Computed properties of NiInSn (F-43m)

NiInSn was derived from PtInSn (Pmmn; itself made from PtIn2 by substitution) by rearranging the In and Sn atoms into a pattern of space group F-43m, then replacing Pt by Ni.

The geometry is from PBEsol (VASP, 450 eV cutoff) under symmetry constraints. Values from the machine-learned potential PET-OMat-S and RPBE (Quantum ESPRESSO) follow a separate relaxation.

Computing times, on virtual CPUs of a shared server
Method | k-points | One run
PBEsol (VASP) | 11×11×11 | not given
RPBE (Quantum ESPRESSO) | 11×11×11 | 1.9 min on 2 CPUs
r2SCAN (VASP) | 11×11×11 | not given
PET-OMat-S | n/a | under 1 s on 1 CPU
One run is the wall time to compute the 3-atom cell from scratch, at fixed geometry with those k-points, plus any analysis of its bands, orbitals and charges, which differs between methods.

The density of states is a broadened average over interpolated bands, and can be 20% or more from the value at the Fermi level itself. The properties listed below are for a state with no moment on Ni. The Fermi velocity is from interpolated bands, which at times puts it 10 to 20% too low.

The crystal is cubic (F-43m). Its primitive cell in extended XYZ format, in Å:
3
Lattice="3.0703 0 3.0703 3.0703 0 -3.0703 -3.0703 3.0703 0" pbc="T T T"
In 3.058 1.535 1.535
Sn 3.058 1.535 -1.535
Ni 1.523 0 0

Property | PBEsol | PET-OMat-S | RPBE
Formation energy (eV/atom) | −0.230 | −0.195 | n/a
Volume per atom (Å³) | 19.30 | 20.17 | 20.86
Bulk modulus (GPa) | 94 | 78 | n/a
Density of states at E_F (states/eV per atom) | 0.37 | n/a | 0.42
Shear modulus (GPa) | 43 | 35 | n/a
Debye temperature from elasticity (K) | 282 | 254 | n/a
Highest phonon at Γ (cm⁻¹) | 181 | 164 | n/a
Mean Fermi velocity (10⁵ m/s) | 9.3 | n/a | 8.4

It has no band gap in PBEsol.

At 0 K, PBEsol finds no imaginary vibration at the zone centre.